Relaxed structures: InGaAs2

Hydrostatic pressure was applied to InGaAs2. The atoms and the lattice relaxed at each pressure.

InGaAs2 (P-4m2), at 1.5 GPa, relaxed in PBEsol (VASP):
{"group": "P-4m2", "cell": {"a": 4.115, "c": 5.86}, "sites": [["As", "2g", 0, 0.5, 0.7701], ["Ga", "1a", 0, 0, 0], ["In", "1c", 0.5, 0.5, 0.5]]}

InGaAs2 (P-4m2), at 3 GPa, relaxed in PBEsol (VASP):
{"group": "P-4m2", "cell": {"a": 4.085, "c": 5.817}, "sites": [["As", "2g", 0, 0.5, 0.7703], ["Ga", "1a", 0, 0, 0], ["In", "1c", 0.5, 0.5, 0.5]]}

InGaAs2 (P-4m2), at 4.5 GPa, relaxed in PBEsol (VASP):
{"group": "P-4m2", "cell": {"a": 4.059, "c": 5.781}, "sites": [["As", "2g", 0, 0.5, 0.7706], ["Ga", "1a", 0, 0, 0], ["In", "1c", 0.5, 0.5, 0.5]]}

InGaAs2 (P-4m2), at 6 GPa, relaxed in PBEsol (VASP):
{"group": "P-4m2", "cell": {"a": 4.035, "c": 5.749}, "sites": [["As", "2g", 0, 0.5, 0.7708], ["Ga", "1a", 0, 0, 0], ["In", "1c", 0.5, 0.5, 0.5]]}
